Relaxed structures: Y4ZnGa3

Films of Y4ZnGa3 with (100) faces were cut to different thicknesses. Each has the bulk's composition, and bare surfaces. Indices refer to the conventional cell of the ordered crystal (Imm2). On the tetragonal axes of the simpler crystal in which Zn and Ga aren't told apart, (100) is of the type {100}. The in-plane lattice was held at the bulk's, and all atoms relaxed.

Y4ZnGa3 (Imm2), relaxed in r2SCAN+rVV10:
{"group": "Imm2", "cell": {"a": 4.055, "b": 4.282, "c": 21.766}, "sites": [["Ga", "2a", 0, 0, 0.1415], ["Ga", "2b", 0, 0.5, 0.3904], ["Ga", "2b", 0, 0.5, 0.7154], ["Y", "2a", 0, 0, 0.6088], ["Y", "2a", 0, 0, 0.9996], ["Y", "2b", 0, 0.5, 0.2474], ["Y", "2b", 0, 0.5, 0.8571], ["Zn", "2a", 0, 0, 0.4643]]}

The (100) surface of Y4ZnGa3 (Imm2), 4.0 Å film, relaxed in r2SCAN:
16
Lattice="4.2955 0 0 0 21.8289 0 0 0 14.9846" pbc="T T F"
Y 0 14.352 5.889
Y 2.148 10.613 6.015
Ga 0 17.243 6.41
Ga 2.148 7.711 6.514
Y 2.148 19.586 6.793
Y 0 5.348 6.888
Ga 2.148 13.199 7.369
Zn 2.148 0.911 7.48
Zn 0 11.826 7.505
Ga 0 2.284 7.615
Y 2.148 16.263 8.097
Y 0 8.672 8.191
Ga 0 18.626 8.471
Ga 2.148 6.329 8.575
Y 0 21.527 8.969
Y 2.148 3.437 9.096

The (100) surface of Y4ZnGa3 (Imm2), 4.0 Å film, relaxed in PBEsol:
16
Lattice="4.283 0 0 0 21.704 0 0 0 14.9846" pbc="T T F"
Y 0 14.239 5.993
Y 2.141 10.591 6.051
Ga 0 17.138 6.45
Ga 2.141 7.686 6.485
Y 2.141 19.482 6.826
Y 0 5.319 6.857
Zn 2.141 0.882 7.402
Ga 0 2.267 7.491
Ga 2.141 13.119 7.494
Zn 0 11.734 7.582
Y 2.141 16.171 8.127
Y 0 8.63 8.158
Ga 2.141 6.286 8.535
Ga 0 18.538 8.499
Y 0 21.443 8.933
Y 2.141 3.387 8.992

The (100) surface of Y4ZnGa3 (Imm2), 4.0 Å film, relaxed in r2SCAN+rVV10:
16
Lattice="4.2814 0 0 0 21.7645 0 0 0 14.9846" pbc="T T F"
Y 0 14.301 5.895
Y 2.141 10.587 6.014
Ga 0 17.193 6.408
Ga 2.141 7.689 6.516
Y 2.141 19.533 6.781
Y 0 5.333 6.877
Ga 2.141 13.161 7.393
Zn 2.141 0.904 7.463
Zn 0 11.787 7.521
Ga 0 2.279 7.591
Y 2.141 16.215 8.107
Y 0 8.651 8.203
Ga 0 18.572 8.469
Ga 2.141 6.311 8.577
Y 0 21.469 8.97
Y 2.141 3.419 9.089

The (100) surface of Y4ZnGa3 (Imm2), 6.0 Å film, relaxed in r2SCAN:
24
Lattice="4.2955 0 0 0 21.8289 0 0 0 16.9691" pbc="T T F"
Y 0 5.594 6.506
Ga 2.148 7.808 6.496
Ga 0 17.141 6.509
Y 2.148 19.343 6.504
Zn 2.148 0.792 6.644
Y 2.148 10.837 6.615
Y 0 14.124 6.599
Ga 0 2.381 6.742
Y 2.148 3.264 8.485
Ga 2.148 6.189 8.485
Y 0 8.634 8.485
Zn 0 11.687 8.485
Ga 2.148 13.306 8.485
Y 2.148 16.334 8.485
Ga 0 18.788 8.485
Y 0 21.731 8.485
Ga 0 2.381 10.227
Zn 2.148 0.792 10.326
Y 2.148 10.837 10.354
Y 0 14.124 10.37
Y 0 5.594 10.463
Ga 2.148 7.808 10.473
Ga 0 17.141 10.46
Y 2.148 19.343 10.465

The (100) surface of Y4ZnGa3 (Imm2), 6.0 Å film, relaxed in PBEsol:
24
Lattice="4.283 0 0 0 21.704 0 0 0 16.9691" pbc="T T F"
Ga 2.141 7.779 6.526
Ga 0 17.036 6.526
Y 0 5.54 6.556
Y 0 14.054 6.634
Y 2.141 19.254 6.552
Zn 2.141 0.793 6.704
Y 2.141 10.774 6.662
Ga 0 2.353 6.792
Y 2.141 3.272 8.485
Ga 2.141 6.155 8.485
Y 0 8.594 8.485
Zn 0 11.63 8.485
Ga 2.141 13.23 8.485
Y 2.141 16.228 8.485
Ga 0 18.672 8.485
Y 0 21.565 8.485
Ga 0 2.353 10.177
Zn 2.141 0.793 10.265
Y 2.141 10.774 10.307
Y 0 14.054 10.335
Y 0 5.54 10.413
Ga 2.141 7.779 10.444
Ga 0 17.036 10.443
Y 2.141 19.254 10.417

The (100) surface of Y4ZnGa3 (Imm2), 6.0 Å film, relaxed in r2SCAN+rVV10:
24
Lattice="4.2814 0 0 0 21.7645 0 0 0 16.9691" pbc="T T F"
Y 0 5.575 6.501
Ga 2.141 7.783 6.491
Ga 0 17.094 6.5
Y 2.141 19.292 6.499
Y 2.141 10.806 6.61
Y 0 14.08 6.594
Zn 2.141 0.793 6.653
Ga 0 2.37 6.748
Y 2.141 3.263 8.485
Ga 2.141 6.179 8.485
Y 0 8.61 8.485
Zn 0 11.655 8.485
Ga 2.141 13.264 8.485
Y 2.141 16.284 8.485
Ga 0 18.722 8.485
Y 0 21.657 8.485
Ga 0 2.37 10.221
Zn 2.141 0.793 10.316
Y 2.141 10.806 10.359
Y 0 14.08 10.375
Y 0 5.575 10.469
Ga 2.141 7.783 10.479
Ga 0 17.094 10.469
Y 2.141 19.292 10.47

The (100) surface of Y4ZnGa3 (Imm2), 7.9 Å film, relaxed in r2SCAN:
32
Lattice="4.2955 0 0 0 21.8289 0 0 0 18.9537" pbc="T T F"
Y 0 14.17 6.332
Y 2.148 10.786 6.366
Ga 0 17.175 6.448
Y 0 5.542 6.532
Ga 2.148 7.775 6.47
Y 2.148 19.41 6.513
Zn 2.148 0.78 6.829
Ga 0 2.395 6.907
Zn 0 11.7 8.1
Ga 2.148 13.296 8.09
Ga 2.148 6.193 8.472
Y 0 8.581 8.513
Y 2.148 16.391 8.503
Ga 0 18.765 8.457
Y 0 -0.002 8.721
Y 2.148 3.141 8.777
Y 2.148 10.913 10.232
Y 0 14.055 10.177
Y 2.148 19.495 10.44
Y 0 5.476 10.451
Ga 2.148 7.85 10.496
Ga 0 17.108 10.481
Zn 2.148 0.786 10.854
Ga 0 2.382 10.863
Ga 2.148 13.309 12.046
Zn 0 11.694 12.124
Y 0 8.496 12.44
Y 2.148 16.457 12.422
Ga 2.148 6.261 12.506
Ga 0 18.69 12.484
Y 2.148 3.256 12.622
Y 0 21.701 12.588

The (100) surface of Y4ZnGa3 (Imm2), 7.9 Å film, relaxed in PBEsol:
32
Lattice="4.283 0 0 0 21.704 0 0 0 18.9537" pbc="T T F"
Y 2.141 10.75 6.422
Y 0 14.069 6.39
Ga 2.141 7.753 6.503
Ga 0 17.052 6.517
Y 0 5.489 6.588
Y 2.141 19.322 6.6
Zn 2.141 0.776 6.924
Ga 0 2.371 6.992
Zn 0 11.636 8.138
Ga 2.141 13.219 8.14
Ga 2.141 6.152 8.478
Y 0 8.541 8.508
Y 2.141 16.291 8.535
Ga 0 18.666 8.497
Y 2.141 3.154 8.805
Y 0 21.669 8.77
Y 0 14.006 10.148
Y 2.141 10.817 10.184
Y 0 5.439 10.418
Y 2.141 19.393 10.446
Ga 2.141 7.814 10.456
Ga 0 17.004 10.476
Zn 2.141 0.784 10.816
Ga 0 2.367 10.814
Zn 0 11.628 12.03
Ga 2.141 13.223 11.962
Ga 2.141 6.2 12.437
Y 0 8.47 12.354
Y 2.141 16.341 12.366
Ga 0 18.605 12.451
Y 0 21.602 12.532
Y 2.141 3.217 12.563

The (100) surface of Y4ZnGa3 (Imm2), 7.9 Å film, relaxed in r2SCAN+rVV10:
32
Lattice="4.2814 0 0 0 21.7645 0 0 0 18.9537" pbc="T T F"
Y 0 14.127 6.333
Y 2.141 10.755 6.366
Y 0 5.519 6.533
Ga 2.141 7.751 6.478
Ga 0 17.126 6.458
Y 2.141 19.361 6.519
Zn 2.141 0.782 6.842
Ga 0 2.382 6.913
Zn 0 11.667 8.105
Ga 2.141 13.256 8.097
Ga 2.141 6.173 8.476
Y 0 8.558 8.513
Y 2.141 16.34 8.505
Ga 0 18.711 8.464
Y 0 21.76 8.73
Y 2.141 3.134 8.78
Y 2.141 10.877 10.223
Y 0 14.016 10.174
Y 0 5.458 10.449
Y 2.141 19.44 10.441
Ga 2.141 7.829 10.49
Ga 0 17.055 10.478
Zn 2.141 0.785 10.848
Ga 0 2.374 10.857
Ga 2.141 13.264 12.04
Zn 0 11.664 12.112
Y 0 8.479 12.435
Y 2.141 16.402 12.42
Ga 2.141 6.243 12.495
Ga 0 18.634 12.476
Y 2.141 3.245 12.621
Y 0 21.638 12.588

The (100) surface of Y4ZnGa3 (Imm2), 9.9 Å film, relaxed in r2SCAN:
40
Lattice="4.2955 0 0 0 21.8289 0 0 0 20.9383" pbc="T T F"
Y 0 5.615 6.448
Y 2.148 19.322 6.406
Ga 2.148 7.834 6.506
Y 2.148 10.838 6.515
Y 0 14.12 6.495
Ga 0 17.131 6.476
Zn 2.148 0.75 6.6
Ga 0 2.411 6.67
Zn 0 11.707 8.33
Ga 2.148 13.311 8.334
Ga 2.148 6.183 8.437
Ga 0 18.761 8.429
Y 2.148 3.158 8.5
Y 0 8.599 8.5
Y 2.148 16.385 8.5
Y 0 21.789 8.454
Zn 2.148 0.753 10.469
Ga 0 2.395 10.469
Y 0 5.522 10.469
Ga 2.148 7.83 10.469
Y 2.148 10.995 10.469
Y 0 13.989 10.469
Ga 0 17.129 10.469
Y 2.148 19.463 10.469
Y 2.148 3.158 12.438
Y 0 8.599 12.439
Y 2.148 16.385 12.439
Ga 2.148 6.183 12.502
Ga 0 18.761 12.509
Y 0 21.789 12.485
Zn 0 11.707 12.608
Ga 2.148 13.311 12.605
Zn 2.148 0.75 14.338
Ga 0 2.411 14.268
Ga 2.148 7.834 14.432
Y 2.148 10.838 14.423
Y 0 14.12 14.443
Y 0 5.615 14.49
Ga 0 17.131 14.462
Y 2.148 19.322 14.532

The (100) surface of Y4ZnGa3 (Imm2), 9.9 Å film, relaxed in PBEsol:
40
Lattice="4.283 0 0 0 21.704 0 0 0 20.9383" pbc="T T F"
Y 0 5.558 6.53
Ga 0 17.025 6.531
Y 2.141 19.242 6.501
Ga 2.141 7.801 6.57
Y 2.141 10.775 6.646
Y 0 14.049 6.598
Zn 2.141 0.754 6.722
Ga 0 2.382 6.774
Zn 0 11.654 8.405
Ga 2.141 13.23 8.391
Ga 2.141 6.134 8.468
Y 0 8.56 8.55
Y 2.141 16.279 8.541
Ga 0 18.663 8.466
Y 0 21.629 8.532
Y 2.141 3.173 8.555
Zn 2.141 0.764 10.469
Ga 0 2.367 10.469
Y 0 5.486 10.469
Ga 2.141 7.782 10.469
Y 2.141 10.884 10.469
Y 0 13.952 10.469
Ga 0 17.025 10.469
Y 2.141 19.344 10.469
Y 2.141 3.173 12.383
Y 0 8.56 12.389
Y 2.141 16.279 12.397
Y 0 21.629 12.406
Ga 2.141 6.134 12.47
Zn 0 11.654 12.533
Ga 2.141 13.23 12.547
Ga 0 18.663 12.472
Zn 2.141 0.754 14.216
Ga 0 2.382 14.164
Y 2.141 10.775 14.292
Y 0 14.049 14.34
Y 0 5.558 14.408
Ga 2.141 7.801 14.368
Ga 0 17.025 14.407
Y 2.141 19.242 14.437

The (100) surface of Y4ZnGa3 (Imm2), 9.9 Å film, relaxed in r2SCAN+rVV10:
40
Lattice="4.2814 0 0 0 21.7645 0 0 0 20.9383" pbc="T T F"
Y 2.141 19.272 6.412
Y 0 5.595 6.451
Ga 2.141 7.81 6.512
Y 2.141 10.806 6.521
Y 0 14.077 6.5
Ga 0 17.081 6.484
Zn 2.141 0.752 6.621
Ga 0 2.399 6.685
Zn 0 11.674 8.342
Ga 2.141 13.268 8.342
Ga 2.141 6.167 8.443
Ga 0 18.704 8.437
Y 2.141 3.157 8.509
Y 0 8.576 8.507
Y 2.141 16.333 8.506
Y 0 21.717 8.469
Zn 2.141 0.756 10.469
Ga 0 2.385 10.469
Y 0 5.505 10.469
Ga 2.141 7.809 10.469
Y 2.141 10.957 10.469
Y 0 13.952 10.469
Ga 0 17.076 10.469
Y 2.141 19.405 10.469
Y 2.141 3.157 12.429
Y 0 8.576 12.432
Y 2.141 16.333 12.432
Ga 2.141 6.167 12.495
Ga 0 18.704 12.501
Y 0 21.717 12.469
Zn 0 11.674 12.596
Ga 2.141 13.268 12.596
Zn 2.141 0.752 14.317
Ga 0 2.399 14.253
Ga 2.141 7.81 14.426
Y 2.141 10.806 14.417
Y 0 14.077 14.438
Y 0 5.595 14.488
Ga 0 17.081 14.454
Y 2.141 19.272 14.526
